Relaxed structures: W2MoN3

The amount of P in strained W2MoN3 was varied, by putting it in place of one N atom (next to 4 Mo and 2 W) in cells of 30 and 12 atoms. In each cell the atoms and the lattice normal to the strained plane relaxed.

W2MoN3 (Amm2), under +1% of biaxial strain in the (001) plane ({10-10} on the underlying hexagonal axes), relaxed in PBEsol (VASP):
{"group": "Amm2", "cell": {"a": 2.89, "b": 2.875, "c": 14.703}, "sites": [["Mo", "2b", 0.5, 0, 0.3322], ["N", "2a", 0, 0, 0.1116], ["N", "2a", 0, 0, 0.4461], ["N", "2a", 0, 0, 0.7759], ["W", "2b", 0.5, 0, 0.0001], ["W", "2b", 0.5, 0, 0.6674]]}

W2MoN3 (Amm2), under +1% of biaxial strain in the (001) plane ({10-10} on the underlying hexagonal axes), relaxed in TPSS (VASP):
{"group": "Amm2", "cell": {"a": 2.89, "b": 2.875, "c": 14.833}, "sites": [["Mo", "2b", 0.5, 0, 0.3322], ["N", "2a", 0, 0, 0.1116], ["N", "2a", 0, 0, 0.4466], ["N", "2a", 0, 0, 0.7753], ["W", "2b", 0.5, 0, 0.0007], ["W", "2b", 0.5, 0, 0.6669]]}

P substituting for N (next to 4 Mo and 2 W) in W2MoN3 (Amm2), under +1% of biaxial strain in the (001) plane ({10-10} on the underlying hexagonal axes), 6.67% P, relaxed in PBEsol (VASP):
30
Lattice="5.7499 2.8902 0 -2.875 5.7804 0 1.4375 -2.8902 7.4851" pbc="T T T"
W 0.006 1.447 0.024
W 2.869 1.443 0.024
W 0 4.335 0.02
W 2.874 4.331 0.001
W 2.876 7.23 0.001
N 2.871 2.901 1.647
N 5.754 2.879 1.647
N 2.875 5.78 1.638
N 0.041 2.913 1.666
N -0.041 5.758 1.666
W 4.291 1.394 2.401
W 4.334 4.386 2.401
W 1.437 1.445 2.53
W -1.45 4.339 2.481
W 1.45 4.332 2.481
N 1.436 -0.029 4.089
N 1.439 2.919 4.089
N -1.396 2.955 4.071
N 1.396 5.715 4.071
P 4.312 2.89 4.227
Mo 0 4.335 4.883
Mo 2.766 1.359 5.028
Mo 0.109 1.532 5.028
Mo 5.889 1.372 5.058
Mo 2.736 4.408 5.058
N 0.026 0.007 6.714
N 2.888 -0.003 6.705
N 5.75 0 6.73
N -0.013 2.894 6.705
N 2.849 2.883 6.714

P substituting for N (next to 4 Mo and 2 W) in W2MoN3 (Amm2), under +1% of biaxial strain in the (001) plane ({10-10} on the underlying hexagonal axes), 16.7% P, relaxed in PBEsol (VASP):
12
Lattice="2.875 -2.8902 -0.0003 2.875 2.8902 -0.0003 -1.4381 0 7.7195" pbc="T T T"
W 2.875 -1.447 0.02
W 2.875 1.447 0.02
N -0.058 0 1.658
N 2.932 0 1.661
W 1.437 -1.373 2.428
W 1.437 1.373 2.428
P 4.315 0 4.183
N 1.435 0 4.334
Mo 2.875 -1.443 5.264
Mo 2.875 1.443 5.264
N 2.845 0 6.947
N 0.028 0 6.962

P substituting for N (next to 4 Mo and 2 W) in W2MoN3 (Amm2), under +1% of biaxial strain in the (001) plane ({10-10} on the underlying hexagonal axes), 16.7% P, relaxed in TPSS (VASP):
12
Lattice="2.875 -2.8902 -0.0005 2.875 2.8902 -0.0005 -1.4386 0 7.7926" pbc="T T T"
W 2.875 -1.448 0.028
W 2.875 1.448 0.028
N -0.063 0 1.671
N 2.938 0 1.673
W 1.437 -1.37 2.444
W 1.437 1.37 2.444
P 4.315 0 4.21
N 1.435 0 4.363
Mo 2.874 -1.442 5.32
Mo 2.874 1.442 5.32
N 0.027 0 7.036
N 2.845 0 7.02
